Relaxed structures: Na2ThF6

One point defect at a time was put into Na2ThF6: Na vacancy; Th-on-Na antisite; O interstitial. The perfect cell has 27 atoms. Its lattice was held, and the atoms relaxed.

A neutral Na vacancy in Na2ThF6 (P-62m), 27-atom cell, spin-polarized, relaxed in r2SCAN:
{"group": "R3", "cell": {"a": 10.301, "c": 11.466}, "sites": [["F", "9b", 0.0705, 0.2316, 0.3291], ["F", "9b", 0.0844, 0.2256, 0.9834], ["F", "9b", 0.0877, 0.1972, 0.6813], ["F", "9b", 0.1581, 0.731, 0.8241], ["F", "9b", 0.1661, 0.76, 0.5083], ["F", "9b", 0.1794, 0.7484, 0.1628], ["Na", "3a", 0, 0, 0.5506], ["Na", "3a", 0, 0, 0.8563], ["Na", "9b", 0.0193, 0.345, 0.8154], ["Th", "9b", 0.0057, 0.6818, 0.3317]]}

A neutral Na vacancy in Na2ThF6 (P-62m), 27-atom cell, spin-polarized, relaxed in PBEsol:
{"group": "R3", "cell": {"a": 10.369, "c": 11.399}, "sites": [["F", "9b", 0.0731, 0.2308, 0.3295], ["F", "9b", 0.0887, 0.2288, 0.9836], ["F", "9b", 0.0895, 0.1996, 0.6799], ["F", "9b", 0.1564, 0.7303, 0.8238], ["F", "9b", 0.1652, 0.7585, 0.5081], ["F", "9b", 0.1772, 0.7471, 0.1627], ["Na", "3a", 0, 0, 0.5479], ["Na", "3a", 0, 0, 0.863], ["Na", "9b", 0.0197, 0.3462, 0.8157], ["Th", "9b", 0.0066, 0.682, 0.3315]]}

A neutral Th-on-Na antisite in Na2ThF6 (P-62m), 27-atom cell, spin-polarized, relaxed in r2SCAN:
{"group": "R3", "cell": {"a": 10.301, "c": 11.466}, "sites": [["F", "9b", 0.0065, 0.161, 0.0132], ["F", "9b", 0.0699, 0.2075, 0.6437], ["F", "9b", 0.0721, 0.8931, 0.3514], ["F", "9b", 0.14, 0.7649, 0.1824], ["F", "9b", 0.1672, 0.731, 0.4831], ["F", "9b", 0.1848, 0.3836, 0.8721], ["Na", "3a", 0, 0, 0.5067], ["Na", "3a", 0, 0, 0.7646], ["Na", "9b", 0.0194, 0.3754, 0.125], ["Th", "3a", 0, 0, 0.1855], ["Th", "9b", 0.0538, 0.6782, 0.677]]}

A neutral Th-on-Na antisite in Na2ThF6 (P-62m), 27-atom cell, spin-polarized, relaxed in PBEsol:
{"group": "R3", "cell": {"a": 10.369, "c": 11.399}, "sites": [["F", "9b", 0.0073, 0.1589, 0.0129], ["F", "9b", 0.07, 0.8916, 0.3495], ["F", "9b", 0.0739, 0.2113, 0.6454], ["F", "9b", 0.1386, 0.7627, 0.1826], ["F", "9b", 0.1649, 0.7306, 0.4826], ["F", "9b", 0.1882, 0.3848, 0.871], ["Na", "3a", 0, 0, 0.5068], ["Na", "3a", 0, 0, 0.7695], ["Na", "9b", 0.0185, 0.3745, 0.1252], ["Th", "3a", 0, 0, 0.1852], ["Th", "9b", 0.0534, 0.677, 0.6769]]}

A neutral O interstitial in Na2ThF6 (P-62m), 27-atom cell, relaxed in r2SCAN:
28
Lattice="2.9735 -5.1503 -3.822 -5.947 0 -3.822 2.9735 5.1503 -3.822" pbc="T T T"
F -0.899 1.271 -9.68
F 1.436 0.041 -9.591
F -0.802 -1.309 -9.517
O 0.677 2.353 -7.758
F -1.855 -3.223 -7.682
F 1.116 -1.927 -7.67
F 3.656 -0.297 -7.721
Th -0.048 0.061 -7.69
F 2.071 1.877 -7.725
F -2.315 0.045 -7.641
F -1.96 3.092 -7.597
Na -0.009 -3.423 -6.154
Na -2.995 -1.749 -6.102
Na 2.897 -1.726 -5.896
F -0.771 -1.3 -5.823
F 1.454 0.085 -5.826
F 2.218 3.771 -5.807
F -0.806 1.292 -5.721
Na -3.039 1.688 -5.681
Na -0.068 3.443 -5.636
Na 2.919 1.694 -5.331
F 1.351 -1.831 -3.986
Th -0.045 -0.065 -3.867
F -2.311 0.137 -3.851
Th 2.914 5.098 -3.864
F 1.11 1.902 -3.801
F 1.46 -0.069 -1.916
F -0.799 1.248 -1.932

A neutral O interstitial in Na2ThF6 (P-62m), 27-atom cell, relaxed in PBEsol:
28
Lattice="2.9932 -5.1844 -3.7996 -5.9865 0 -3.7996 2.9932 5.1844 -3.7996" pbc="T T T"
F -0.906 1.26 -9.621
F -0.809 -1.314 -9.462
F 1.425 0.034 -9.531
F 3.704 -0.298 -7.688
F 2.082 1.887 -7.681
O 0.681 2.313 -7.718
F -1.884 -3.268 -7.625
F 1.104 -1.927 -7.622
F -2.309 0.046 -7.594
Th -0.057 0.044 -7.644
F -1.986 3.145 -7.557
Na -0.01 -3.452 -6.118
Na -3.022 -1.761 -6.029
Na 2.913 -1.73 -5.86
F -0.771 -1.297 -5.776
F 1.45 0.09 -5.799
F -0.807 1.294 -5.687
Na -3.056 1.702 -5.659
Na -0.061 3.475 -5.653
Na 2.939 1.712 -5.31
F 1.344 -1.812 -3.951
Th -0.035 -0.049 -3.843
F -2.292 0.116 -3.818
F 1.116 1.899 -3.78
Th 2.929 5.137 -3.841
F -0.744 -1.368 -1.982
F 1.461 -0.056 -1.896
F -0.796 1.256 -1.917
